Relaxed structures: ScAlN2

In ScAlN2, one N atom in 24 (next to 3 Al and 3 Sc) was replaced by C or S. All runs used one cell of 48 atoms, in which the atoms and the lattice relaxed.

C substituting for N (next to 3 Al and 3 Sc) in ScAlN2 (C2/m), 1 in 24, relaxed in PBEsol:
48
Lattice="4.4359 4.9626 4.5412 4.4359 4.9626 -4.5412 -6.0815 4.9579 4.5412" pbc="T T T"
Sc 3.544 6.204 -3.03
Al 2.665 3.701 -1.508
N 4.426 4.964 -1.51
Al 0.95 6.218 -1.539
N 2.612 7.493 -1.522
Sc 0.078 3.716 0
N 1.827 4.921 0
Sc 3.528 6.205 0
C 0.185 7.387 0
N 5.449 7.388 0
Al 1.838 8.685 0
Al 7.109 8.661 0
N 3.595 9.913 0
N 1.011 2.426 1.515
Al 2.665 3.701 1.508
N -0.849 4.927 1.523
N 4.426 4.964 1.51
Al 0.95 6.218 1.539
N -2.666 7.501 1.516
N 2.612 7.493 1.522
Sc -0.738 8.681 1.519
Sc 4.511 8.676 1.512
N 6.233 9.931 1.517
N 0.98 9.952 1.533
Sc 2.716 11.167 1.516
Sc 0.075 3.713 3.029
N -3.456 4.989 3.008
N 1.797 4.969 3.024
Sc -1.72 6.205 3.025
Sc 3.544 6.204 3.03
N 0.192 7.387 3.05
N 5.447 7.389 3.026
Al 1.849 8.669 3.03
N 3.587 9.889 3.018
Al 0.138 11.183 3.028
N 1.77 12.464 3.025
N 4.427 4.97 4.541
Al -4.307 6.219 4.541
Al 0.957 6.227 4.541
N -2.657 7.485 4.541
N 2.602 7.491 4.541
Sc -0.749 8.682 4.541
N 0.978 9.927 4.541
Sc 2.731 11.167 4.541
N 0.192 7.387 6.033
Al 1.849 8.669 6.052
Al 0.138 11.183 6.054
Sc -0.738 8.681 7.564

S substituting for N (next to 3 Al and 3 Sc) in ScAlN2 (C2/m), 1 in 24, relaxed in PBEsol:
48
Lattice="4.4647 4.9777 4.5655 4.4647 4.9777 -4.5655 -6.1401 4.9902 4.5655" pbc="T T T"
Sc 3.579 6.256 -3.058
Al 1.005 6.125 -1.741
Al 2.659 3.671 -1.487
N 4.462 5.011 -1.505
N 2.633 7.529 -1.547
N -0.001 0.015 0
Sc 0.057 3.764 0
N 1.859 4.902 0
Sc 3.516 6.229 0
S 0.243 7.37 0
N 5.485 7.411 0
Al 7.13 8.699 0
Al 1.994 8.861 0
N 1.024 2.433 1.519
Al 2.659 3.671 1.487
N -0.827 4.986 1.534
N 4.462 5.011 1.505
N -2.708 7.547 1.524
N 2.633 7.529 1.547
Sc 4.527 8.687 1.519
N 0.985 9.968 1.524
N 6.283 9.955 1.488
Sc 2.728 11.222 1.539
Sc -0.848 8.813 1.599
Al 1.005 6.125 1.741
Sc 0.062 3.709 3.046
N -3.48 4.99 3.041
Sc -1.737 6.245 3.026
N 5.488 7.41 3.046
Al 1.83 8.675 3.025
N 3.638 9.964 3.031
Al 0.092 11.257 3.039
N 1.757 12.524 3.041
N 1.819 4.977 3.078
Sc 3.579 6.256 3.058
N 0.185 7.414 3.061
N -0.839 4.985 4.566
Al -4.346 6.254 4.566
Al 0.952 6.273 4.566
N -2.687 7.516 4.566
N 2.605 7.538 4.566
Sc -0.787 8.718 4.566
N 0.94 9.944 4.566
Sc 2.585 11.147 4.566
N 0.185 7.414 6.07
Al 1.83 8.675 6.106
Al 0.092 11.257 6.092
Sc -0.848 8.813 7.532
